Cr4AlC3 (P63/mmc)

The starting structure is that of V4AlC3 (P63/mmc), with V replaced by Cr.

VASP relaxed the atoms and the lattice in PBE, with PBE PAW potentials (C, Al, Cr_pv), a 520 eV cutoff, Gaussian smearing of 0.1 eV and 11×11×1 k-points along the computed cell's own vectors. The spins are collinear and spin–orbit coupling is left out, so no moment has an orbital part. An atom's moment is the part within a sphere round it, so the atoms' moments needn't add up to the cell's. In a test, such moments on V to Ni lay typically 0.2 to 0.4 μB from measured ordered moments. In a test, a search of spin orders like the one below ended with antiparallel spins for three in four known antiferromagnets, and with parallel ones for seven in eight ferromagnets.

Computing times, on virtual CPUs of a shared Intel Xeon server
Method | k-points | Work | Runs | Total CPU time
PBE (VASP) | 11×11×1 | 1 cell of 16 atoms, relaxed | 5 | 2.2 h
A total includes any relaxation, mostly from another method's geometry, and further runs for band edges, spin states, other properties or references, whose cells and meshes can differ.

The PBE formation energy is against the pure elements, each relaxed by the same method, and has no fitted corrections. In a test on known compounds, such values lay typically 0.05 eV per atom from measured enthalpies, and over 0.18 in one case of ten. It doesn't show whether the crystal is stable against other compounds.

Net spin moment of the 16-atom cell: PBE gives 1.56 μB
Formation energy: PBE gives −0.031 eV/atom
Volume: PBE gives 9.99 Å³ per atom

In PBE the state given has antiparallel spins that don't cancel, and no gap or one of under 0.1 eV. Its spins started with sizes of 3 μB on Cr. The crystal was first relaxed from a start with parallel spins, and two other patterns of signs were then tried at that geometry. The first state is the one given. The nearest other had antiparallel spins that cancel, and lay 16 meV per atom of Cr above it. An order that wasn't tried may lie lower. The relaxation kept the symmetry of the atoms and their starting spins. Any distortions of under 0.02 Å were then averaged out.

The crystal is hexagonal, P63/mmc (No. 194), with a = 2.893 Å, c = 22.051 Å. These and the sites are of the conventional cell, and the computed one has 16 atoms.

Element | Site | Position | Spin moment in PBE (μB)
C | 4f | 2/3, 1/3, 0.1089 | −0.01
C | 2a | 0, 0, 0 | −0.11
Al | 2c | 1/3, 2/3, 1/4 | 0.02
Cr | 4e | 0, 0, 0.1528 | −0.77
Cr | 4f | 1/3, 2/3, 0.0547 | 1.24